Crystal record: Cr4Fe8Al3Ga (P-43m)

This crystal was built from MnFe2Al (F-43m) by replacing Mn by Cr, then replacing 25% of the Al by Ga in an ordered pattern.

The geometry is from r2SCAN (VASP, 450 eV cutoff) under symmetry constraints. Values from the machine-learned potential MACE-MPA-0 follow a separate relaxation.

Computing times, on virtual CPUs of a shared Intel Xeon server
Method | k-points | One run
r2SCAN (VASP) | 6×6×6 | not given
MACE-MPA-0 | n/a | under 1 s on 1 CPU
PBEsol+DMFT (w2dynamics) | 8×8×8 | 8.2 min on 16 CPUs
One run is the wall time to compute the 16-atom cell from scratch, at fixed geometry with those k-points, plus any analysis of its bands, orbitals and charges, which differs between methods. DMFT's k-points and times are for primitive cells, which can have fewer atoms, and one run covers its bands and all the iterations of its loop.

r2SCAN tends to overstate a metal's moments. The density of states is a broadened average over interpolated bands, and can be 20% or more from the value at the Fermi level itself. The spins were started parallel, and another order may lie lower.

Cubic, P-43m (No. 215), with a = 5.868 Å
Ga 1b (1/2, 1/2, 1/2)
Al 3d (0, 0, 1/2)
Cr 4e (0.250, 0.250, 0.250)
Fe 4e (0.250, 0.250, 0.750), 1a (0, 0, 0), 3c (0, 1/2, 1/2)

At 0 K, MACE-MPA-0 finds no imaginary vibration at the zone centre. In r2SCAN it is unstable against its elements.

Property | r2SCAN | MACE-MPA-0
Formation energy (eV/atom) | 0.040 | −0.035
Spin moment per atom (μB) | 1.88 | n/a
Volume per atom (Å³) | 12.63 | 12.39
Bulk modulus (GPa) | n/a | 144
Density of states within 0.4 eV of E_F (states/eV per atom) | 0.87 | n/a

It has no band gap in r2SCAN, and the states at the Fermi level are mainly Fe d and Cr d. Dynamical mean-field theory (PBEsol+DMFT in w2dynamics; U = 4.5 eV and J = 0.7 eV on Cr d; U = 6.6 eV and J = 0.82 eV on Fe d) describes the paramagnet at 600 K. Such results depend on U and J. The paramagnet is a bad metal, in which d electrons of Fe scatter too strongly to form quasiparticles, so it has no mass enhancement. It has unscreened d moments of up to 2.2 μB.